Relaxed structures: Ti2Mo3Si4

In Ti2Mo3Si4, one Si atom in 16 (next to 4 Mo, 1 Si and 4 Ti) was replaced by As, In or Bi. All runs used one cell of 36 atoms, in which the atoms and the lattice relaxed.

Ti2Mo3Si4 (P21/c), relaxed in HISS:
{"group": "P2_1/c", "cell": {"a": 6.502, "b": 6.577, "c": 6.354, "beta": 108.82}, "sites": [["Mo", "2a", 0, 0, 0], ["Mo", "4e", 0.2569, 0.6653, 0.2515], ["Si", "4e", 0.0062, 0.1325, 0.6316], ["Si", "4e", 0.4198, 0.5394, 0.6462], ["Ti", "4e", 0.3075, 0.1679, 0.4349]]}

As substituting for Si (next to 4 Mo, 1 Si and 4 Ti) in Ti2Mo3Si4 (P21/c), 1 in 16, relaxed in r2SCAN:
36
Lattice="4.4552 0.0052 6.0673 -2.1252 6.6503 6.0806 -2.1194 -6.6341 6.0649" pbc="T T T"
Si -1.297 0.883 3.834
Mo 0.094 -1.099 4.557
Si 2.013 0.249 5.187
Ti -0.007 2.174 5.716
Mo -2.119 -0.002 6.073
Mo 4.449 0.01 6.063
Ti 2.315 -2.178 6.436
Si -2.355 -4.19 6.866
Si -2.359 2.458 6.878
Si 0.322 -0.247 6.956
Mo -0.949 -2.217 7.605
Mo 2.229 1.118 7.579
Mo -0.981 4.447 7.612
Si 0.992 -3.565 8.165
Si 0.929 3.079 8.224
Si 3.62 -0.86 8.301
Ti -1.022 -5.541 8.695
Ti -1.023 1.131 8.726
Mo 3.395 -3.301 9.097
Mo 3.365 3.339 9.098
Ti 1.254 -1.093 9.482
Ti 1.23 5.538 9.484
Si -3.406 0.897 9.899
As -0.772 -3.073 10.04
Si -0.738 3.582 9.998
Mo 1.207 -4.429 10.59
Mo -2.048 -1.055 10.648
Mo 1.175 2.221 10.617
Si 2.571 -2.433 11.342
Si -0.107 0.257 11.263
Si 2.553 4.213 11.341
Ti -2.09 2.215 11.755
Ti 0.204 -2.178 12.575
Si -1.794 -0.232 13.026
Mo 0.128 1.113 13.645
Si 1.513 -0.857 14.38

As substituting for Si (next to 4 Mo, 1 Si and 4 Ti) in Ti2Mo3Si4 (P21/c), 1 in 16, relaxed in PBEsol:
36
Lattice="4.4286 0.0035 6.0287 -2.1238 6.6178 6.0484 -2.1183 -6.6053 6.0366" pbc="T T T"
Mo -1.058 -3.292 3.017
Si -1.285 0.88 3.821
Mo 0.083 -1.103 4.536
Si 2 0.24 5.148
Ti -0.002 2.168 5.697
Mo -2.117 -0.003 6.044
Ti 2.289 -2.173 6.385
Si -2.342 -4.178 6.839
Si 0.309 -0.242 6.925
Si -2.344 2.439 6.85
Mo 2.215 1.117 7.531
Mo -0.962 -2.202 7.572
Mo -0.988 4.432 7.572
Si 0.98 -3.542 8.117
Si 3.584 -0.864 8.245
Si 0.919 3.07 8.172
Ti -1.024 -5.513 8.669
Ti -1.024 1.12 8.692
Mo 3.343 3.316 9.047
Ti 1.229 -1.093 9.417
Ti 1.208 5.513 9.418
Si -3.393 0.895 9.855
Si -0.75 3.555 9.949
As -0.783 -3.068 9.991
Mo 1.19 -4.416 10.53
Mo -2.056 -1.062 10.594
Mo 1.163 2.202 10.555
Si -0.118 0.245 11.195
Si 2.533 -2.419 11.273
Si 2.517 4.196 11.269
Ti -2.089 2.205 11.706
Mo 2.304 -6.596 12.06
Ti 0.172 -2.177 12.484
Si -1.808 -0.224 12.964
Mo 0.115 1.111 13.566
Si 1.474 -0.865 14.293

As substituting for Si (next to 4 Mo, 1 Si and 4 Ti) in Ti2Mo3Si4 (P21/c), 1 in 16, relaxed in HSE06:
36
Lattice="4.4413 0.0063 6.043 -2.1061 6.6259 6.0483 -2.1013 -6.6083 6.0308" pbc="T T T"
Si -1.299 0.892 3.816
Mo 0.104 -1.074 4.53
Si 2.014 0.261 5.161
Ti 0.006 2.182 5.675
Mo -2.099 -0.003 6.038
Mo 4.434 0.008 6.039
Ti 2.313 -2.172 6.412
Si -2.344 -4.181 6.83
Si -2.346 2.441 6.844
Si 0.325 -0.254 6.926
Mo 2.221 1.1 7.549
Mo -0.922 -2.225 7.559
Mo -0.962 4.417 7.575
Si 1.003 -3.564 8.119
Si 0.937 3.056 8.184
Si 3.619 -0.86 8.265
Ti -1.005 -5.53 8.648
Ti -1.005 1.12 8.679
Mo 3.39 -3.287 9.055
Mo 3.359 3.333 9.055
Ti 1.255 -1.083 9.444
Ti 1.234 5.525 9.442
Si -3.383 0.899 9.847
As -0.756 -3.046 9.979
Si -0.727 3.584 9.955
Mo 1.208 -4.396 10.538
Mo -2.011 -1.039 10.588
Mo 1.171 2.232 10.574
Si -0.087 0.268 11.206
Si 2.583 -2.417 11.286
Si 2.564 4.207 11.286
Ti -2.065 2.212 11.688
Ti 0.222 -2.179 12.52
Si -1.771 -0.243 12.961
Mo 0.14 1.093 13.583
Si 1.537 -0.859 14.306

As substituting for Si (next to 4 Mo, 1 Si and 4 Ti) in Ti2Mo3Si4 (P21/c), 1 in 16, relaxed in HISS:
36
Lattice="4.4316 0.0082 6.0325 -2.0842 6.5997 6.0272 -2.0805 -6.5793 6.0064" pbc="T T T"
Si -1.289 0.889 3.799
Mo 0.111 -1.065 4.516
Si 2.01 0.267 5.151
Ti 0.017 2.174 5.646
Mo -2.078 0 6.014
Mo 4.427 0.01 6.028
Ti 2.314 -2.158 6.408
Si -2.324 -4.159 6.801
Si -2.329 2.434 6.815
Si 0.341 -0.254 6.904
Mo -0.901 -2.213 7.526
Mo 2.225 1.097 7.531
Mo -0.946 4.397 7.551
Si 1.007 -3.555 8.095
Si 0.943 3.04 8.162
Si 3.622 -0.85 8.252
Ti -0.982 -5.503 8.61
Ti -0.984 1.121 8.641
Mo 3.387 -3.271 9.031
Mo 3.364 3.323 9.035
Ti 1.265 -1.075 9.424
Ti 1.247 5.501 9.425
Si -3.351 0.893 9.806
As -0.726 -3.025 9.939
Si -0.702 3.578 9.924
Mo 1.224 -4.373 10.509
Mo 1.184 2.228 10.544
Mo -1.981 -1.035 10.554
Si -0.071 0.277 11.173
Si 2.596 -2.406 11.257
Si 2.576 4.189 11.26
Ti -2.036 2.201 11.64
Ti 0.247 -2.166 12.488
Si -1.733 -0.248 12.919
Mo 0.162 1.088 13.544
Si 1.563 -0.849 14.268

In substituting for Si (next to 4 Mo, 1 Si and 4 Ti) in Ti2Mo3Si4 (P21/c), 1 in 16, relaxed in r2SCAN:
36
Lattice="4.4891 -0.0075 6.0851 -2.1586 6.6667 6.0971 -2.1244 -6.6476 6.0883" pbc="T T T"
Si -1.291 0.917 3.835
Mo 0.089 -1.11 4.559
Si 2.003 0.255 5.18
Ti -0.091 2.098 5.833
Ti 2.335 -2.177 6.453
Si -2.354 -4.188 6.899
Si -2.422 2.471 6.899
Si 0.344 -0.259 6.973
Mo -0.956 -2.214 7.513
Mo 2.255 1.118 7.591
Mo -1.025 4.453 7.654
Si 0.993 -3.572 8.209
Si 0.903 3.075 8.239
Si 3.655 -0.863 8.321
Si -2.913 -0.857 8.358
Ti -1.014 -5.595 8.708
Ti -1.011 1.152 8.747
Mo 3.43 -3.316 9.119
Mo 3.296 3.375 9.081
Ti 1.331 -1.044 9.492
Ti 1.232 5.536 9.508
Si -3.389 0.915 9.895
Si -0.758 3.584 10.04
In -0.765 -3.086 10.139
Mo 1.341 -4.559 10.609
Mo 1.154 2.194 10.639
Mo -2.183 -0.989 10.745
Si 2.561 -2.457 11.339
Si -0.129 0.211 11.288
Si 2.549 4.18 11.372
Ti -2.096 2.24 11.824
Mo 2.347 0.004 12.168
Ti 0.241 -2.163 12.69
Si -1.798 -0.247 13.095
Mo 0.131 1.106 13.678
Mo 0.203 0.012 18.262

In substituting for Si (next to 4 Mo, 1 Si and 4 Ti) in Ti2Mo3Si4 (P21/c), 1 in 16, relaxed in PBEsol:
36
Lattice="4.4606 -0.0089 6.0446 -2.1617 6.6376 6.0674 -2.1227 -6.6165 6.0581" pbc="T T T"
Mo -1.059 -3.291 3.019
Si -1.279 0.918 3.823
Mo 0.074 -1.113 4.537
Si 1.989 0.248 5.142
Ti -0.092 2.105 5.812
Ti 2.304 -2.172 6.402
Si -2.342 -4.177 6.87
Si 0.323 -0.249 6.939
Si -2.412 2.454 6.873
Mo -0.972 -2.197 7.485
Mo 2.233 1.12 7.544
Mo -1.037 4.437 7.615
Si 0.977 -3.549 8.158
Si 0.888 3.069 8.188
Si -2.925 -0.854 8.311
Si 3.615 -0.863 8.26
Ti -1.016 -5.573 8.672
Ti -1.009 1.144 8.715
Mo 3.272 3.354 9.032
Ti 1.301 -1.034 9.419
Ti 1.202 5.516 9.444
Si -3.372 0.917 9.854
Si -0.774 3.564 9.993
In -0.77 -3.081 10.087
Mo 1.328 -4.545 10.544
Mo 1.137 2.178 10.575
Mo -2.187 -1.001 10.69
Si -0.141 0.202 11.22
Si 2.516 -2.44 11.269
Si 2.504 4.168 11.301
Ti -2.1 2.229 11.77
Mo 2.318 0.005 12.097
Ti 0.209 -2.154 12.611
Si -1.817 -0.238 13.03
Mo 0.11 1.108 13.602
Mo 0.173 0.012 18.158

In substituting for Si (next to 4 Mo, 1 Si and 4 Ti) in Ti2Mo3Si4 (P21/c), 1 in 16, relaxed in HSE06:
36
Lattice="4.4754 -0.0055 6.0717 -2.1309 6.6432 6.0703 -2.1046 -6.6278 6.0629" pbc="T T T"
Si -1.287 0.931 3.817
Mo 0.108 -1.08 4.532
Si 2.01 0.265 5.16
Ti -0.067 2.081 5.813
Mo -2.113 0.013 6.058
Ti 2.338 -2.167 6.443
Si -2.339 -4.182 6.868
Si -2.402 2.453 6.87
Si 0.359 -0.275 6.955
Mo -0.919 -2.237 7.451
Mo 2.258 1.102 7.564
Mo -1.002 4.42 7.628
Si 1.008 -3.574 8.181
Si 0.916 3.047 8.215
Si -2.861 -0.865 8.319
Si 3.656 -0.862 8.303
Ti -0.986 -5.582 8.679
Ti -0.988 1.134 8.708
Mo 3.282 3.386 9.04
Mo 3.422 -3.302 9.089
Ti 1.342 -1.038 9.476
Ti 1.252 5.516 9.479
Si -3.364 0.92 9.85
Si -0.741 3.583 10.01
In -0.759 -3.056 10.088
Mo 1.338 -4.525 10.571
Mo 1.153 2.198 10.613
Mo -2.161 -0.961 10.71
Si -0.106 0.217 11.247
Si 2.578 -2.439 11.294
Si 2.567 4.164 11.334
Ti -2.063 2.247 11.787
Mo 2.341 6.633 12.135
Ti 0.266 -2.177 12.655
Si -1.763 -0.266 13.054
Mo 0.151 1.082 13.631

In substituting for Si (next to 4 Mo, 1 Si and 4 Ti) in Ti2Mo3Si4 (P21/c), 1 in 16, relaxed in HISS:
36
Lattice="4.4626 -0.0005 6.061 -2.109 6.6139 6.0534 -2.0936 -6.5993 6.0431" pbc="T T T"
Si -1.288 0.923 3.8
Mo 0.112 -1.065 4.52
Si 2.004 0.276 5.148
Ti -0.062 2.066 5.781
Mo -2.096 0.011 6.044
Ti 2.336 -2.149 6.437
Si -2.325 -4.152 6.844
Si 0.38 -0.276 6.939
Mo -0.898 -2.229 7.41
Mo 2.269 1.105 7.539
Mo -0.995 4.403 7.613
Si 1.008 -3.564 8.157
Si 0.918 3.03 8.196
Si -2.83 -0.866 8.301
Si 3.647 -0.85 8.295
Ti -0.983 -5.558 8.657
Ti -0.973 1.126 8.671
Mo 3.276 3.383 9.017
Mo 3.415 -3.283 9.069
Ti 1.343 -1.039 9.47
Ti 1.266 5.49 9.467
Si -3.343 0.912 9.815
In -0.751 -3.032 10.046
Si -0.72 3.576 9.986
Mo 1.339 -4.494 10.539
Mo 1.159 2.186 10.592
Mo -2.151 -0.952 10.696
Si -0.103 0.222 11.22
Si 2.586 -2.424 11.265
Si 2.573 4.14 11.311
Ti -2.035 2.236 11.747
Mo 2.354 6.611 12.111
Ti 0.281 -2.166 12.624
Si 2.079 2.444 12.907
Si -1.733 -0.268 13.027
Mo 0.175 1.079 13.593

Bi substituting for Si (next to 4 Mo, 1 Si and 4 Ti) in Ti2Mo3Si4 (P21/c), 1 in 16, relaxed in r2SCAN:
36
Lattice="4.4897 -0.0047 6.0834 -2.1836 6.6976 6.1169 -2.1431 -6.6663 6.0971" pbc="T T T"
Si -1.334 0.915 3.837
Mo 0.08 -1.099 4.558
Si 2.009 0.236 5.191
Ti -0.16 2.036 5.869
Ti 2.35 -2.164 6.437
Si -2.388 -4.194 6.907
Si -2.457 2.493 6.92
Si 0.33 -0.272 6.995
Mo -0.941 -2.246 7.522
Mo 2.237 1.127 7.589
Mo -1.058 4.485 7.678
Si 1.033 -3.593 8.157
Si 0.876 3.09 8.243
Si 3.643 -0.855 8.32
Si -2.917 -0.841 8.386
Ti -1.053 -5.632 8.703
Ti -1.036 1.171 8.762
Mo 3.419 -3.305 9.113
Mo 3.276 3.409 9.088
Ti 1.325 -1.041 9.508
Ti 1.218 5.566 9.514
Si -3.426 0.951 9.904
Si -0.789 3.614 10.057
Bi -0.818 -3.076 10.196
Mo 1.322 -4.579 10.614
Mo 1.125 2.216 10.655
Mo -2.246 -0.924 10.791
Si 2.567 -2.463 11.345
Si -0.159 0.24 11.311
Si 2.524 4.202 11.39
Ti -2.145 2.261 11.838
Mo 2.343 -6.666 12.169
Mo 2.327 -0.003 12.184
Ti 0.254 -2.15 12.736
Si -1.832 -0.236 13.138
Mo 0.11 1.103 13.696

Bi substituting for Si (next to 4 Mo, 1 Si and 4 Ti) in Ti2Mo3Si4 (P21/c), 1 in 16, relaxed in PBEsol:
36
Lattice="4.462 -0.0062 6.0418 -2.1872 6.6629 6.086 -2.1437 -6.6317 6.0673" pbc="T T T"
Si -1.324 0.914 3.825
Mo 0.064 -1.102 4.537
Si 1.994 0.232 5.148
Ti -0.165 2.051 5.852
Ti 2.318 -2.159 6.383
Si -2.38 -4.182 6.878
Si -2.452 2.473 6.895
Si 0.306 -0.262 6.959
Mo -0.965 -2.225 7.497
Mo 2.214 1.127 7.538
Mo -1.068 4.465 7.638
Si 1.016 -3.565 8.104
Si 0.862 3.081 8.194
Si 3.605 -0.856 8.256
Si -2.933 -0.844 8.339
Ti -1.059 -5.604 8.67
Ti -1.035 1.161 8.729
Mo 3.254 3.374 9.04
Mo 3.392 -3.287 9.059
Ti 1.298 -1.03 9.431
Ti 1.19 5.545 9.448
Si -3.407 0.949 9.862
Si -0.806 3.59 10.01
Bi -0.821 -3.075 10.146
Mo 1.313 -4.563 10.543
Mo 1.107 2.199 10.594
Mo -2.246 -0.941 10.732
Si -0.17 0.227 11.241
Si 2.521 -2.444 11.275
Si 2.481 4.188 11.316
Ti -2.149 2.247 11.783
Mo 2.295 -0.001 12.111
Ti 0.214 -2.143 12.654
Si -1.855 -0.227 13.069
Mo 0.088 1.101 13.619
Mo 0.127 0.03 18.179

Bi substituting for Si (next to 4 Mo, 1 Si and 4 Ti) in Ti2Mo3Si4 (P21/c), 1 in 16, relaxed in HSE06:
36
Lattice="4.4736 -0.0017 6.0781 -2.1545 6.6758 6.0992 -2.1189 -6.6433 6.0764" pbc="T T T"
Si -1.337 0.931 3.821
Mo 0.092 -1.071 4.534
Si 2.013 0.245 5.177
Ti -0.118 2.004 5.844
Mo -2.116 0.009 6.088
Ti 2.356 -2.148 6.434
Si -2.372 -4.186 6.876
Si -2.421 2.474 6.898
Si 0.348 -0.291 6.992
Mo -0.879 -2.295 7.441
Mo 2.237 1.124 7.569
Mo -1.038 4.459 7.663
Si 1.058 -3.601 8.14
Si 0.886 3.07 8.23
Si 3.633 -0.849 8.314
Si -2.839 -0.845 8.361
Ti -1.026 -5.608 8.692
Ti -1.003 1.147 8.742
Mo 3.413 -3.286 9.089
Ti 1.318 -1.039 9.513
Ti 1.238 5.545 9.505
Si -3.407 0.966 9.873
Si -0.774 3.615 10.039
Bi -0.817 -3.016 10.133
Mo 1.301 -4.527 10.587
Mo 1.121 2.221 10.641
Mo -2.238 -0.883 10.782
Si 2.577 -2.443 11.304
Si -0.135 0.248 11.292
Si 2.539 4.18 11.368
Ti -2.108 2.268 11.818
Mo 2.309 6.667 12.169
Ti 0.298 -2.161 12.724
Si -1.791 -0.248 13.124
Mo 0.146 1.082 13.662
Mo 1.14 -3.205 15.127

Bi substituting for Si (next to 4 Mo, 1 Si and 4 Ti) in Ti2Mo3Si4 (P21/c), 1 in 16, relaxed in HISS:
36
Lattice="4.4608 0.0036 6.0681 -2.1331 6.6479 6.0837 -2.1035 -6.6107 6.0537" pbc="T T T"
Mo 0.099 -1.059 4.523
Si 2.004 0.254 5.171
Ti -0.119 1.984 5.808
Mo -2.095 0.015 6.074
Mo 4.453 0 6.062
Ti 2.358 -2.129 6.429
Si -2.358 -4.153 6.848
Si 0.368 -0.292 6.972
Mo -0.85 -2.295 7.398
Mo 2.246 1.127 7.552
Mo -1.03 4.442 7.646
Si 1.062 -3.59 8.118
Si 0.89 3.057 8.209
Si -2.801 -0.838 8.341
Si 3.63 -0.837 8.305
Ti -1.011 -5.572 8.664
Ti -0.982 1.139 8.708
Mo 3.406 -3.268 9.069
Ti 1.32 -1.033 9.501
Ti 1.25 5.515 9.495
Si -3.384 0.964 9.837
Si 3.129 0.929 9.872
Si -0.753 3.606 10.012
Bi -0.805 -2.982 10.09
Mo 1.299 -4.497 10.559
Mo 1.13 2.212 10.611
Mo -2.226 -0.864 10.765
Si 2.584 -2.426 11.273
Si -0.127 0.258 11.267
Si 2.547 4.158 11.348
Ti -2.081 2.261 11.783
Ti 0.322 -2.135 12.695
Si 2.056 2.472 12.942
Si -1.758 -0.247 13.095
Mo 0.167 1.083 13.625
Mo 1.15 -3.166 15.084
